Relaxed structures: La2AgSi

One point defect at a time was put into La2AgSi: Ag vacancy; La-on-Ag antisite; Si interstitial. The perfect cell has 32 atoms. Its lattice was held, and the atoms relaxed.

La2AgSi (P21/m), relaxed in PBEsol:
{"group": "P2_1/m", "cell": {"a": 6.186, "b": 4.393, "c": 8.311, "beta": 111.47}, "sites": [["Ag", "2e", 0.3425, 0.25, 0.7233], ["La", "2e", 0.2117, 0.75, 0.4319], ["La", "2e", 0.2834, 0.25, 0.0849], ["Si", "2e", 0.1353, 0.75, 0.7934]]}

A neutral Ag vacancy in La2AgSi (P21/m), 32-atom cell, relaxed in r2SCAN:
31
Lattice="0 -8.9681 0 3.1607 -4.484 7.8895 -9.4184 0 7.8688" pbc="T T T"
Si -1.431 -7.865 1.619
Si -1.431 -3.345 1.619
La -0.041 -10.089 3.406
La -0.147 -5.605 3.459
La -3.093 -7.846 4.46
La -3.093 -3.364 4.46
Ag -6.336 -7.851 5.675
Ag -0.042 -7.854 5.673
Ag -6.336 -3.359 5.675
Ag -0.042 -3.356 5.673
Si -1.682 -10.089 6.207
Si -1.767 -5.605 6.247
La -4.66 -10.089 7.245
La 1.629 -5.605 7.239
La 1.625 -10.089 7.276
La -4.746 -5.605 7.39
La -7.825 -7.825 8.53
La -1.579 -7.848 8.473
La -7.825 -3.385 8.53
La -1.579 -3.363 8.473
Si -4.538 -7.921 9.502
Si -4.538 -3.289 9.502
Ag -6.204 -10.089 10.1
Ag 0.073 -10.089 10.084
Ag 0.065 -5.605 10.08
La -3.309 -5.605 11.226
La -3.171 -10.089 11.3
La -6.156 -7.805 12.309
La -6.156 -3.405 12.309
Si -4.828 -10.089 14.159
Si -4.806 -5.605 14.178

A neutral Ag vacancy in La2AgSi (P21/m), 32-atom cell, relaxed in PBEsol:
31
Lattice="0 -8.7859 0 3.1201 -4.3929 7.7438 -9.252 0 7.7053" pbc="T T T"
Si -1.446 -7.698 1.591
Si -1.446 -3.284 1.591
La 0.007 -9.884 3.337
La -0.09 -5.491 3.378
La -3.075 -7.684 4.386
La -3.075 -3.298 4.386
Ag -6.277 -7.69 5.573
Ag -0.097 -7.686 5.59
Ag -6.277 -3.293 5.573
Ag -0.097 -3.296 5.59
Si -1.585 -9.884 6.109
Si -1.659 -5.491 6.131
La -4.534 -9.884 7.047
La 1.629 -9.884 7.084
La 1.631 -5.491 7.069
La -4.628 -5.491 7.209
La -7.705 -7.653 8.381
La -1.559 -7.688 8.376
La -7.705 -3.33 8.381
La -1.559 -3.294 8.376
Si -4.515 -7.752 9.305
Si -4.515 -3.23 9.305
Ag -6.054 -9.884 9.877
Ag 0.148 -9.884 9.875
Ag 0.15 -5.491 9.88
La -3.197 -5.491 10.997
La -3.064 -9.884 11.061
La -6.072 -7.626 12.063
La -6.072 -3.356 12.063
Si -4.679 -9.884 13.849
Si -4.66 -5.491 13.898

A neutral La-on-Ag antisite in La2AgSi (P21/m), 32-atom cell, relaxed in r2SCAN:
32
Lattice="0 -8.9681 0 3.1607 -4.484 7.8895 -9.4184 0 7.8688" pbc="T T T"
Si -1.48 -7.901 1.631
Si -1.48 -3.309 1.631
La -0.033 -10.089 3.393
La -0.124 -5.605 3.458
La -3.022 -7.819 4.465
La -3.022 -3.391 4.465
Ag -6.257 -7.874 5.648
Ag -6.257 -3.337 5.648
Ag -0.035 -7.902 5.734
Ag -0.035 -3.308 5.734
Si -1.678 -10.089 6.25
Si -1.66 -5.605 6.293
La -4.633 -5.605 7.216
La 1.617 -5.605 7.208
La -4.609 -10.089 7.286
La 1.726 -10.089 7.348
La -7.93 -8.009 8.404
La -7.93 -3.202 8.404
La -1.555 -7.869 8.52
La -1.555 -3.341 8.52
Si -4.595 -7.857 9.577
Si -4.595 -3.353 9.577
La -6.64 -5.605 9.737
Ag -6.204 -10.089 10.124
Ag 0.079 -10.089 10.097
Ag 0.059 -5.605 10.091
La -3.158 -10.089 11.329
La -3.212 -5.605 11.269
La -6.197 -7.906 12.406
La -6.197 -3.304 12.406
Si -4.809 -5.605 14.028
Si -4.704 -10.089 14.234

A neutral La-on-Ag antisite in La2AgSi (P21/m), 32-atom cell, relaxed in PBEsol:
32
Lattice="0 -8.7859 0 3.1201 -4.3929 7.7438 -9.252 0 7.7053" pbc="T T T"
Si -1.485 -7.729 1.609
Si -1.485 -3.253 1.609
La 0 -9.884 3.33
La -0.117 -5.491 3.391
La -3.01 -7.661 4.409
La -3.01 -3.321 4.409
Ag -6.199 -7.714 5.535
Ag -6.199 -3.268 5.535
Ag -0.052 -7.724 5.647
Ag -0.052 -3.259 5.647
Si -1.554 -9.884 6.139
Si -1.559 -5.491 6.173
La -4.502 -5.491 7.046
La -4.469 -9.884 7.068
La 1.637 -5.491 7.059
La 1.732 -9.884 7.179
La -7.799 -7.88 8.255
La -7.799 -3.102 8.255
La -1.561 -7.701 8.401
La -1.561 -3.281 8.401
Si -4.568 -7.698 9.358
Si -4.568 -3.285 9.358
La -6.56 -5.491 9.597
Ag -6.022 -9.884 9.881
Ag 0.131 -9.884 9.884
Ag 0.124 -5.491 9.897
La -3.127 -5.491 10.999
La -3.047 -9.884 11.089
La -6.105 -7.798 12.178
La -6.105 -3.184 12.178
Si -4.683 -5.491 13.688
Si -4.534 -9.884 13.984

A neutral Si interstitial in La2AgSi (P21/m), 32-atom cell, relaxed in r2SCAN:
33
Lattice="0 -8.9681 0 3.1607 -4.484 7.8895 -9.4184 0 7.8688" pbc="T T T"
Si -1.588 -7.743 1.613
Si -1.543 -3.217 1.601
La -0.075 -9.943 3.395
La -0.203 -5.487 3.402
La -3.308 -7.727 4.414
La -3.145 -3.267 4.519
Ag -6.435 -7.753 5.595
Ag -0.175 -7.729 5.638
Ag -0.061 -3.223 5.573
Ag -6.287 -3.279 6.045
Si -1.75 -9.931 6.182
Si -1.778 -5.544 6.231
La 1.589 -5.477 7.19
La 1.612 -9.97 7.254
La -4.762 -9.839 7.266
La -4.765 -5.659 7.364
La -8.011 -7.847 8.45
La -1.487 -3.245 8.356
La -1.492 -7.752 8.453
La -8.034 -3.161 8.538
Ag -4.889 -3.182 9.372
Si -5.029 -7.826 9.562
Ag 0.055 -9.957 10.091
Si -6.27 -9.882 10.098
Ag 0.081 -5.513 10.088
Ag -6.428 -5.574 10.169
Si -2.91 -12.249 10.916
La -3.287 -9.501 11.404
La -3.32 -6.018 11.391
La -6.122 -3.163 12.275
La -6.356 -7.939 12.505
Si -4.864 -5.522 14.085
Si -4.779 -10.01 14.244

A neutral Si interstitial in La2AgSi (P21/m), 32-atom cell, relaxed in PBEsol:
33
Lattice="0 -8.7859 0 3.1201 -4.3929 7.7438 -9.252 0 7.7053" pbc="T T T"
Si -1.644 -7.589 1.6
Si -1.642 -3.16 1.576
La 0.002 -9.753 3.278
La -0.115 -5.374 3.283
La -3.227 -7.564 4.365
La -3.142 -3.199 4.45
Ag -0.096 -3.172 5.443
Ag -6.367 -7.594 5.503
Ag -0.151 -7.572 5.515
Si -1.626 -9.73 6.01
Ag -6.218 -3.207 6.002
Si -1.642 -5.424 6.052
La 1.569 -5.372 7.037
La 1.581 -9.773 7.093
La -4.604 -9.623 7.063
La -4.596 -5.548 7.16
La -1.485 -3.171 8.18
La -7.925 -7.697 8.336
La -1.575 -7.593 8.313
La -7.963 -3.088 8.45
Ag -4.77 -3.104 9.185
Si -4.923 -7.663 9.322
Ag 0.061 -9.758 9.896
Si -6.119 -9.714 9.874
Ag -6.249 -5.459 9.915
Ag 0.067 -5.394 9.899
Si -2.813 -11.992 10.742
La -3.232 -9.284 11.21
La -3.25 -5.908 11.17
La -6.039 -3.102 12.061
La -6.206 -7.776 12.257
Si -4.71 -5.402 13.852
Si -4.643 -9.814 14.023
